Relaxed structures: HfTiSe4

The amount of Cl in a sheet of HfTiSe4 was varied, by putting it in place of one Se atom (next to 2 Hf and 1 Ti) in cells of 36, 24 and 12 atoms. In each cell the atoms and the in-plane lattice relaxed.

Cl substituting for Se (next to 2 Hf and 1 Ti) in a sheet of HfTiSe4, 4.17% Cl, relaxed in PBE (VASP):
36
Lattice="10.9766 -6.3485 0 0 12.697 0 0 0 16.1818" pbc="T T F"
Se 9.116 -5.215 6.505
Se 1.829 1.116 6.508
Se 5.52 1.134 6.505
Se 9.152 1.095 6.536
Se 1.829 7.392 6.485
Se 5.483 7.444 6.536
Se 7.316 -2.168 6.58
Se 10.97 -2.176 6.582
Se 3.665 4.172 6.582
Se 7.319 4.18 6.58
Se 0.016 10.532 6.555
Se 3.643 10.532 6.555
Hf 10.912 -6.286 8.039
Hf 3.723 0.063 8.039
Ti 1.829 9.339 7.971
Ti 9.097 -3.162 8.139
Hf 10.953 -0.052 8.141
Hf 7.333 0.013 8.133
Ti 1.829 3.176 8.111
Ti 5.539 3.186 8.139
Ti 9.184 3.189 8.079
Hf 3.683 6.296 8.141
Hf 7.303 6.361 8.133
Ti 5.452 9.538 8.079
Cl 1.829 -1.054 9.496
Se 10.97 -4.202 9.642
Se 3.666 2.147 9.642
Se 0.053 8.534 9.616
Se 3.606 8.534 9.616
Se 7.29 -4.162 9.661
Se 5.448 -1.106 9.675
Se 9.135 -1.113 9.736
Se 7.346 2.186 9.661
Se 1.829 5.206 9.712
Se 5.501 5.235 9.736
Se 9.188 5.242 9.675

Cl substituting for Se (next to 2 Hf and 1 Ti) in a sheet of HfTiSe4, 6.25% Cl, relaxed in PBE (VASP):
24
Lattice="7.312 6.3463 0 -7.312 6.3463 0 0 0 16.1818" pbc="T T F"
Se 1.828 7.388 6.497
Se -5.484 7.467 6.51
Se -1.795 7.46 6.512
Se 5.451 7.46 6.512
Se -3.679 4.184 6.575
Se -0.001 4.177 6.581
Se 3.657 4.177 6.581
Se 0.023 10.53 6.575
Ti 1.828 9.331 7.993
Hf -0.056 0.09 8.056
Ti -1.902 3.201 8.101
Ti 1.828 3.174 8.133
Hf -3.6 6.436 8.056
Ti -1.754 9.547 8.101
Hf -0.01 6.282 8.156
Hf 3.666 6.282 8.156
Cl -5.484 5.298 9.51
Se 0.049 8.532 9.639
Se 3.607 8.532 9.639
Se -0.021 2.159 9.652
Se -1.873 5.245 9.711
Se 1.828 5.209 9.74
Se 5.529 5.245 9.711
Se -3.635 8.505 9.652

Cl substituting for Se (next to 2 Hf and 1 Ti) in a sheet of HfTiSe4, 12.5% Cl, relaxed in PBE (VASP):
12
Lattice="3.6416 -6.3175 0 3.6416 6.3175 0 0 0 16.1818" pbc="T T F"
Se 1.821 1.091 6.537
Se 5.462 1.087 6.478
Se 3.628 -2.154 6.578
Se 3.655 4.163 6.578
Hf 3.68 0.022 8.099
Hf 7.245 0.022 8.099
Ti 5.462 3.079 8.068
Ti 1.821 3.157 8.105
Cl 1.821 -1.076 9.595
Se 3.625 -4.161 9.662
Se 5.462 -1.095 9.715
Se 3.658 2.156 9.662
